Relaxed structures: MgSnZn2O4

In MgSnZn2O4, every Mg atom was replaced by Ca, Cu or Cd. Each began in the structure of MgSnZn2O4, and the atoms and the lattice relaxed within its symmetry.

MgSnZn2O4 (P2/m), unstable to distortion according to a learned potential, relaxed in PBEsol (GPAW):
{"group": "P2/m", "cell": {"a": 5.573, "b": 3.06, "c": 5.954, "beta": 114.67}, "sites": [["Mg", "1f", 0, 0.5, 0.5], ["O", "2m", 0.2761, 0, 0.7618], ["O", "2n", 0.2462, 0.5, 0.3232], ["Sn", "1a", 0, 0, 0], ["Zn", "1e", 0.5, 0.5, 0], ["Zn", "1g", 0.5, 0, 0.5]]}

CaSnZn2O4 (P2/m), unstable to distortion according to a learned potential, relaxed in PBEsol (GPAW):
{"group": "P2/m", "cell": {"a": 5.593, "b": 3.262, "c": 5.614, "beta": 108.79}, "sites": [["Ca", "1f", 0, 0.5, 0.5], ["O", "2m", 0.2751, 0, 0.7495], ["O", "2n", 0.2936, 0.5, 0.2681], ["Sn", "1a", 0, 0, 0], ["Zn", "1e", 0.5, 0.5, 0], ["Zn", "1g", 0.5, 0, 0.5]]}

CuSnZn2O4 (P2/m), unstable to distortion according to a learned potential, relaxed in PBEsol (GPAW):
{"group": "P2/m", "cell": {"a": 5.457, "b": 3.182, "c": 6.177, "beta": 106.66}, "sites": [["Cu", "1f", 0, 0.5, 0.5], ["O", "2m", 0.3846, 0, 0.1738], ["O", "2n", 0.0964, 0.5, 0.8136], ["Sn", "1a", 0, 0, 0], ["Zn", "1e", 0.5, 0.5, 0], ["Zn", "1g", 0.5, 0, 0.5]]}

CdSnZn2O4 (P2/m), unstable to distortion according to a learned potential, relaxed in PBEsol (GPAW):
{"group": "P2/m", "cell": {"a": 5.493, "b": 3.222, "c": 5.703, "beta": 108.67}, "sites": [["Cd", "1e", 0.5, 0.5, 0], ["O", "2m", 0.2584, 0, 0.7284], ["O", "2n", 0.2581, 0.5, 0.302], ["Sn", "1a", 0, 0, 0], ["Zn", "1f", 0, 0.5, 0.5], ["Zn", "1g", 0.5, 0, 0.5]]}

CdSnZn2O4 (P2/m), held on the lattice of MgSnZn2O4, relaxed in r2SCAN (VASP):
{"group": "P2/m", "cell": {"a": 5.617, "b": 3.051, "c": 6.024, "beta": 115.42}, "sites": [["Cd", "1f", 0, 0.5, 0.5], ["O", "2m", 0.2917, 0, 0.7737], ["O", "2n", 0.2689, 0.5, 0.3018], ["Sn", "1a", 0, 0, 0], ["Zn", "1e", 0.5, 0.5, 0], ["Zn", "1g", 0.5, 0, 0.5]]}

CdSnZn2O4 (P2/m), held on the lattice of MgSnZn2O4, relaxed in PBEsol (GPAW):
{"group": "P2/m", "cell": {"a": 5.573, "b": 3.06, "c": 5.953, "beta": 114.67}, "sites": [["Cd", "1f", 0, 0.5, 0.5], ["O", "2m", 0.2926, 0, 0.7722], ["O", "2n", 0.2693, 0.5, 0.3003], ["Sn", "1a", 0, 0, 0], ["Zn", "1e", 0.5, 0.5, 0], ["Zn", "1g", 0.5, 0, 0.5]]}
